Relaxed structures: Ta3Ti2C5

A uniaxial stress strained Ta3Ti2C5 along [010]. Positive strain is tensile. The atoms and the rest of the lattice relaxed, so that the only stress is the imposed one.

Ta3Ti2C5 (C2/m), -1.5% uniaxial strain along [010], relaxed in r2SCAN (VASP):
{"group": "C2/m", "cell": {"a": 9.894, "b": 4.357, "c": 6.996, "beta": 134.95}, "sites": [["C", "2a", 0, 0, 0], ["C", "4i", 0.1016, 0.5, 0.8025], ["C", "4i", 0.1966, 0, 0.5978], ["Ta", "2b", 0, 0.5, 0], ["Ta", "4i", 0.2009, 0.5, 0.6041], ["Ti", "4i", 0.101, 0, 0.7991]]}

Ta3Ti2C5 (C2/m), -1.5% uniaxial strain along [010], relaxed in PBEsol (GPAW):
{"group": "C2/m", "cell": {"a": 9.831, "b": 4.332, "c": 6.952, "beta": 134.97}, "sites": [["C", "2a", 0, 0, 0], ["C", "4i", 0.1021, 0.5, 0.8031], ["C", "4i", 0.1961, 0, 0.5975], ["Ta", "2b", 0, 0.5, 0], ["Ta", "4i", 0.2003, 0.5, 0.6028], ["Ti", "4i", 0.101, 0, 0.7996]]}

Ta3Ti2C5 (C2/m), -0.75% uniaxial strain along [010], relaxed in r2SCAN (VASP):
{"group": "C2/m", "cell": {"a": 9.882, "b": 4.39, "c": 6.987, "beta": 134.95}, "sites": [["C", "2a", 0, 0, 0], ["C", "4i", 0.1017, 0.5, 0.8025], ["C", "4i", 0.1966, 0, 0.5978], ["Ta", "2b", 0, 0.5, 0], ["Ta", "4i", 0.2011, 0.5, 0.6042], ["Ti", "4i", 0.1009, 0, 0.7989]]}

Ta3Ti2C5 (C2/m), -0.75% uniaxial strain along [010], relaxed in PBEsol (GPAW):
{"group": "C2/m", "cell": {"a": 9.82, "b": 4.365, "c": 6.944, "beta": 134.97}, "sites": [["C", "2a", 0, 0, 0], ["C", "4i", 0.1022, 0.5, 0.8032], ["C", "4i", 0.1961, 0, 0.5976], ["Ta", "2b", 0, 0.5, 0], ["Ta", "4i", 0.2005, 0.5, 0.6029], ["Ti", "4i", 0.1009, 0, 0.7994]]}

Ta3Ti2C5 (C2/m), +0.75% uniaxial strain along [010], relaxed in r2SCAN (VASP):
{"group": "C2/m", "cell": {"a": 9.859, "b": 4.456, "c": 6.972, "beta": 134.96}, "sites": [["C", "2a", 0, 0, 0], ["C", "4i", 0.1017, 0.5, 0.8026], ["C", "4i", 0.1966, 0, 0.5979], ["Ta", "2b", 0, 0.5, 0], ["Ta", "4i", 0.2013, 0.5, 0.6044], ["Ti", "4i", 0.1008, 0, 0.7986]]}

Ta3Ti2C5 (C2/m), +0.75% uniaxial strain along [010], relaxed in PBEsol (GPAW):
{"group": "C2/m", "cell": {"a": 9.799, "b": 4.431, "c": 6.93, "beta": 134.97}, "sites": [["C", "2a", 0, 0, 0], ["C", "4i", 0.1022, 0.5, 0.8032], ["C", "4i", 0.1961, 0, 0.5976], ["Ta", "2b", 0, 0.5, 0], ["Ta", "4i", 0.2007, 0.5, 0.6031], ["Ti", "4i", 0.1008, 0, 0.7992]]}

Ta3Ti2C5 (C2/m), +1.5% uniaxial strain along [010], relaxed in r2SCAN (VASP):
{"group": "C2/m", "cell": {"a": 9.848, "b": 4.49, "c": 6.964, "beta": 134.96}, "sites": [["C", "2a", 0, 0, 0], ["C", "4i", 0.1018, 0.5, 0.8026], ["C", "4i", 0.1966, 0, 0.5979], ["Ta", "2b", 0, 0.5, 0], ["Ta", "4i", 0.2014, 0.5, 0.6044], ["Ti", "4i", 0.1008, 0, 0.7985]]}

Ta3Ti2C5 (C2/m), +1.5% uniaxial strain along [010], relaxed in PBEsol (GPAW):
{"group": "C2/m", "cell": {"a": 9.79, "b": 4.464, "c": 6.924, "beta": 134.98}, "sites": [["C", "2a", 0, 0, 0], ["C", "4i", 0.1022, 0.5, 0.8033], ["C", "4i", 0.1961, 0, 0.5977], ["Ta", "2b", 0, 0.5, 0], ["Ta", "4i", 0.2008, 0.5, 0.6031], ["Ti", "4i", 0.1008, 0, 0.7991]]}

Ta3Ti2C5 (C2/m), +1.5% uniaxial strain along [010], other dimensions held, relaxed in r2SCAN (VASP):
{"group": "C2/m", "cell": {"a": 9.87, "b": 4.49, "c": 6.979, "beta": 134.95}, "sites": [["C", "2a", 0, 0, 0], ["C", "4i", 0.1017, 0.5, 0.8025], ["C", "4i", 0.1968, 0, 0.598], ["Ta", "2b", 0, 0.5, 0], ["Ta", "4i", 0.2014, 0.5, 0.6046], ["Ti", "4i", 0.1008, 0, 0.7985]]}

Ta3Ti2C5 (C2/m), +1.5% uniaxial strain along [010], other dimensions held, relaxed in PBEsol (GPAW):
{"group": "C2/m", "cell": {"a": 9.809, "b": 4.464, "c": 6.937, "beta": 134.97}, "sites": [["C", "2a", 0, 0, 0], ["C", "4i", 0.1021, 0.5, 0.8031], ["C", "4i", 0.1962, 0, 0.5977], ["Ta", "2b", 0, 0.5, 0], ["Ta", "4i", 0.2008, 0.5, 0.6032], ["Ti", "4i", 0.1008, 0, 0.799]]}
